Relaxed structures: Ba2CuAuAs2

Shear strain was applied to Ba2CuAuAs2 between [010] and [100]. The strain is the decrease of the right angle between them, in hundredths of a radian. Indices refer to the conventional cell of the ordered crystal (C2/m). On the hexagonal axes of the simpler crystal in which Cu and Au aren't told apart, [010] is of the type <11-20> and [100] is of the type <10-12>. Only the atoms relaxed in the strained cells.

Ba2CuAuAs2 (C2/m), relaxed in PBEsol (Quantum ESPRESSO):
{"group": "C2/m", "cell": {"a": 19.752, "b": 4.399, "c": 7.63, "beta": 112.72}, "sites": [["As", "4i", 0.1251, 0.5, 0.9456], ["As", "4i", 0.1253, 0, 0.4746], ["Au", "4i", 0.1246, 0.5, 0.2888], ["Ba", "2a", 0, 0, 0], ["Ba", "2d", 0, 0.5, 0.5], ["Ba", "4i", 0.2475, 0, 0.2482], ["Cu", "4i", 0.1251, 0, 0.7945]]}

Ba2CuAuAs2 (C2/m), +0.75% shear strain between [010] and [100], relaxed in PBEsol (Quantum ESPRESSO):
{"group": "P-1", "cell": {"a": 4.399, "b": 7.631, "c": 10.102, "alpha": 112.16, "beta": 102.15, "gamma": 90.17}, "sites": [["As", "2i", 0.1253, 0.7761, 0.7507], ["As", "2i", 0.3747, 0.6954, 0.2498], ["Au", "2i", 0.375, 0.0397, 0.2509], ["Ba", "1b", 0, 0, 0.5], ["Ba", "1h", 0.5, 0.5, 0.5], ["Ba", "2i", 0.2474, 0.2468, 0.9949], ["Cu", "2i", 0.1253, 0.4556, 0.75]]}

Ba2CuAuAs2 (C2/m), +1.5% shear strain between [010] and [100], relaxed in PBEsol (Quantum ESPRESSO):
{"group": "P-1", "cell": {"a": 4.399, "b": 7.631, "c": 10.086, "alpha": 112.15, "beta": 101.74, "gamma": 90.33}, "sites": [["As", "2i", 0.1253, 0.7761, 0.7507], ["As", "2i", 0.3746, 0.6954, 0.2499], ["Au", "2i", 0.3746, 0.0396, 0.2509], ["Ba", "1b", 0, 0, 0.5], ["Ba", "1h", 0.5, 0.5, 0.5], ["Ba", "2i", 0.2473, 0.2468, 0.9949], ["Cu", "2i", 0.1256, 0.4557, 0.75]]}

Ba2CuAuAs2 (C2/m), +2.25% shear strain between [010] and [100], relaxed in PBEsol (Quantum ESPRESSO):
{"group": "P-1", "cell": {"a": 4.4, "b": 7.631, "c": 10.07, "alpha": 112.15, "beta": 101.33, "gamma": 90.5}, "sites": [["As", "2i", 0.1252, 0.7761, 0.7506], ["As", "2i", 0.3744, 0.6953, 0.2499], ["Au", "2i", 0.3742, 0.0396, 0.2508], ["Ba", "1b", 0, 0, 0.5], ["Ba", "1h", 0.5, 0.5, 0.5], ["Ba", "2i", 0.2473, 0.2468, 0.9949], ["Cu", "2i", 0.1259, 0.4557, 0.7501]]}
